Relaxed structures: Sc2InGaN4

Biaxial strain was applied to Sc2InGaN4 in the (100) plane. Positive strain is tensile. Indices refer to the conventional cell of the ordered crystal (Cmmm). On the tetragonal axes of the simpler crystal in which Ga and In aren't told apart, (100) is of the type {100}. The atoms and the rest of the lattice relaxed, so that the only stress is the imposed one.

Sc2InGaN4 (Cmmm), +1.2% biaxial strain in the (100) plane, relaxed in r2SCAN (VASP):
{"group": "Cmmm", "cell": {"a": 6.303, "b": 9.195, "c": 3.188}, "sites": [["Ga", "2c", 0, 0.5, 0.5], ["In", "2d", 0, 0, 0.5], ["N", "4g", 0.2276, 0.5, 0], ["N", "4j", 0, 0.249, 0.5], ["Sc", "4e", 0.25, 0.25, 0]]}

Sc2InGaN4 (Cmmm), +1.2% biaxial strain in the (100) plane, relaxed in PBEsol (Quantum ESPRESSO):
{"group": "Cmmm", "cell": {"a": 6.26, "b": 9.148, "c": 3.167}, "sites": [["Ga", "2c", 0, 0.5, 0.5], ["In", "2d", 0, 0, 0.5], ["N", "4g", 0.2275, 0.5, 0], ["N", "4j", 0, 0.2489, 0.5], ["Sc", "4e", 0.25, 0.25, 0]]}

Sc2InGaN4 (Cmmm), +2.4% biaxial strain in the (100) plane, relaxed in r2SCAN (VASP):
{"group": "Cmmm", "cell": {"a": 6.273, "b": 9.304, "c": 3.225}, "sites": [["Ga", "2c", 0, 0.5, 0.5], ["In", "2d", 0, 0, 0.5], ["N", "4g", 0.2278, 0.5, 0], ["N", "4j", 0, 0.2483, 0.5], ["Sc", "4e", 0.25, 0.25, 0]]}

Sc2InGaN4 (Cmmm), +2.4% biaxial strain in the (100) plane, relaxed in PBEsol (Quantum ESPRESSO):
{"group": "Cmmm", "cell": {"a": 6.229, "b": 9.256, "c": 3.204}, "sites": [["Ga", "2c", 0, 0.5, 0.5], ["In", "2d", 0, 0, 0.5], ["N", "4g", 0.2277, 0.5, 0], ["N", "4j", 0, 0.2483, 0.5], ["Sc", "4e", 0.25, 0.25, 0]]}

Sc2InGaN4 (Cmmm), +3.6% biaxial strain in the (100) plane, relaxed in r2SCAN (VASP):
{"group": "Cmmm", "cell": {"a": 6.246, "b": 9.414, "c": 3.263}, "sites": [["Ga", "2c", 0, 0.5, 0.5], ["In", "2d", 0, 0, 0.5], ["N", "4g", 0.2281, 0.5, 0], ["N", "4j", 0, 0.2475, 0.5], ["Sc", "4e", 0.25, 0.25, 0]]}

Sc2InGaN4 (Cmmm), +3.6% biaxial strain in the (100) plane, relaxed in PBEsol (Quantum ESPRESSO):
{"group": "Cmmm", "cell": {"a": 6.201, "b": 9.365, "c": 3.242}, "sites": [["Ga", "2c", 0, 0.5, 0.5], ["In", "2d", 0, 0, 0.5], ["N", "4g", 0.2281, 0.5, 0], ["N", "4j", 0, 0.2478, 0.5], ["Sc", "4e", 0.25, 0.25, 0]]}

Sc2InGaN4 (Cmmm), +3.6% biaxial strain in the (100) plane, other dimensions held, relaxed in r2SCAN (VASP):
{"group": "Cmmm", "cell": {"a": 6.336, "b": 9.414, "c": 3.263}, "sites": [["Ga", "2c", 0, 0.5, 0.5], ["In", "2d", 0, 0, 0.5], ["N", "4g", 0.2264, 0.5, 0], ["N", "4j", 0, 0.2462, 0.5], ["Sc", "4e", 0.25, 0.25, 0]]}

Sc2InGaN4 (Cmmm), +3.6% biaxial strain in the (100) plane, other dimensions held, relaxed in PBEsol (Quantum ESPRESSO):
{"group": "Cmmm", "cell": {"a": 6.294, "b": 9.365, "c": 3.242}, "sites": [["Ga", "2c", 0, 0.5, 0.5], ["In", "2d", 0, 0, 0.5], ["N", "4g", 0.2265, 0.5, 0], ["N", "4j", 0, 0.2464, 0.5], ["Sc", "4e", 0.25, 0.25, 0]]}
